Crystal record: LaY3Lu2N6 (C2)

This crystal was modelled from LaY5N6 (C2/m) by replacing 40% of the Y by Lu in an ordered pattern.

How was it computed?
Our DFT code relaxed the cell in r2SCAN, with our DFT code's soft PAW datasets, plane waves to 500 eV, Gaussian smearing of 0.1 eV. That geometry also served for the hybrid HSE06 (VASP). A copy was also relaxed with PBEsol (our DFT code).

Computing times, on virtual CPUs of a shared AMD EPYC server
Method | k-points | One run
r2SCAN (our DFT code) | 7×7×6 | 3.9 min on 1 CPU
PBEsol (our DFT code) | 7×7×6 | 2.2 min on 1 CPU
r2SCAN+rVV10 (our DFT code) | 7×7×6 | 82 s on 2 CPUs
HSE06 (VASP) | 3×3×3 | not given
One run is the wall time to compute the 12-atom cell from scratch, at fixed geometry with those k-points, plus any analysis of its bands, orbitals and charges, which differs between methods. Semilocal runs correct the energies, forces and stresses of HSE06 (VASP) for a coarse k-mesh, and a single run's time leaves them out.

The HSE06 k-mesh is coarse, which can put its gap about 0.05 eV off. A review of the runs doubts the band gap from PBEsol (our DFT code), as a threshold in the analysis may have set a very small gap to zero, or decided whether a gap counts as direct.

Where are the atoms?
The crystal is monoclinic, C2 (No. 5), with a = 6.032 Å, b = 10.439 Å, c = 6.010 Å, β = 109.4°. Its sites are N 4c (0.235, 0.4984, 0.255), 4c (0.236, 0.3306, 0.745), 4c (0.256, 0.1726, 0.254); Lu 2b (0, 0.4977, 1/2), 2a (0, 0.3341, 0); Y 2a (0, 0.6653, 0), 2b (0, 0.1686, 1/2), 2b (0, 0.8312, 1/2); La 2a (0, 0.9999, 0). La has 6 N at 2.53 to 2.56 Å; Y has 6 N at 2.38 to 2.51 Å; Lu has 6 N at 2.36 to 2.50 Å.

What is known of its stability?
At 0 K, r2SCAN finds a vibration that is very soft or unstable.

What does the calculation predict?
Property | r2SCAN | HSE06 | PBEsol
Band gap (eV) | 0.50 | 1.05 | 0.00
Formation energy (eV/atom) | −1.882 | n/a | −1.745
Volume per atom (Å³) | 14.88 | n/a | 14.52
Harmonic-mean hole mass (m_e) | 0.41 | n/a | n/a

In r2SCAN the gap is indirect; the valence edge is mainly N p; the conduction edge is mainly Y d and Lu d. In VASP, PBEsol gives a band gap of 0.11 eV (while in our DFT code it gives 0.00 eV).